Relaxed structures: Ti3CoNi4Si4

One point defect at a time was put into Ti3CoNi4Si4: Ni vacancy (site 2 of 4); Ni vacancy (site 3 of 4); Ni vacancy (site 4 of 4). The perfect cell has 24 atoms. Its lattice was held, and the atoms relaxed.

A neutral Ni vacancy (site 2 of 4) in Ti3CoNi4Si4 (Pm), 24-atom cell, relaxed in PBEsol:
23
Lattice="-5.9048 -3.6018 -0.1249 5.9048 -3.6018 0.1249 0.1416 3.6018 6.946" pbc="T T T"
Ni 2.036 -5.363 0.424
Ni 2.036 -1.84 0.424
Si -1.724 -5.387 0.928
Si -1.724 -1.817 0.928
Ti 0.171 -3.602 1.275
Ti 0.083 0 1.31
Co -2.774 -3.602 2.324
Co 3.169 -3.602 2.433
Si -4.36 -1.873 2.536
Si 1.545 -1.729 2.661
Ni -0.774 -1.849 2.995
Ni 5.131 -1.753 3.12
Ni 0.999 -3.602 3.919
Si -1.318 -3.602 4.24
Si -1.08 0 4.157
Ti -2.942 -1.695 4.622
Ti 2.963 -1.907 4.747
Ti -0.073 -1.797 5.699
Ti -0.073 1.797 5.699
Si -4.232 0 6.045
Si 1.679 0 5.956
Ni -1.975 0 6.459
Ni 3.926 0 6.597

A neutral Ni vacancy (site 3 of 4) in Ti3CoNi4Si4 (Pm), 24-atom cell, relaxed in PBEsol:
23
Lattice="-5.9048 -3.6018 -0.1249 5.9048 -3.6018 0.1249 0.1416 3.6018 6.946" pbc="T T T"
Ni 2.009 -1.801 0.368
Si -1.891 -1.801 0.926
Si -1.742 -5.403 0.961
Ti 0.062 -3.552 1.307
Ti 0.062 -0.05 1.307
Si -4.241 -1.801 2.224
Co -2.671 -3.603 2.357
Co 3.233 -3.601 2.481
Si 1.604 -1.801 2.567
Ni -0.738 -1.801 3.046
Ni 5.187 -1.801 3.165
Ni 1.025 -3.65 3.859
Ni 1.025 0.048 3.859
Si -1.239 -3.595 4.252
Si -1.239 -0.006 4.252
Ti -3.052 -1.801 4.573
Ti 2.924 -1.801 4.754
Ti -0.043 -1.801 5.74
Ti -0.1 1.801 5.759
Si -4.197 0.081 6.019
Si 1.708 -0.081 6.143
Ni -1.96 -0.025 6.479
Ni 3.945 0.025 6.603

A neutral Ni vacancy (site 4 of 4) in Ti3CoNi4Si4 (Pm), 24-atom cell, relaxed in PBEsol:
23
Lattice="-5.9048 -3.6018 -0.1249 5.9048 -3.6018 0.1249 0.1416 3.6018 6.946" pbc="T T T"
Ni 2.014 -5.419 0.38
Ni 2.014 -1.784 0.38
Si -1.76 -5.46 0.927
Si -1.76 -1.744 0.927
Ti 0.105 -3.602 1.287
Ti 0.104 0 1.311
Co -2.687 -3.602 2.348
Si -4.295 -1.8 2.428
Co 3.226 -3.602 2.475
Si 1.61 -1.802 2.553
Ni -0.729 -1.807 3.035
Ni 5.176 -1.795 3.16
Ni 1.008 -3.602 3.864
Ni 0.997 0 3.871
Si -1.262 0 4.224
Si -1.261 -3.602 4.256
Ti -2.988 -1.823 4.612
Ti 2.917 -1.778 4.737
Ti -0.081 -1.766 5.721
Ti -0.081 1.766 5.721
Si -4.26 0 5.954
Si 1.752 0 6.104
Ni -1.986 0 6.474
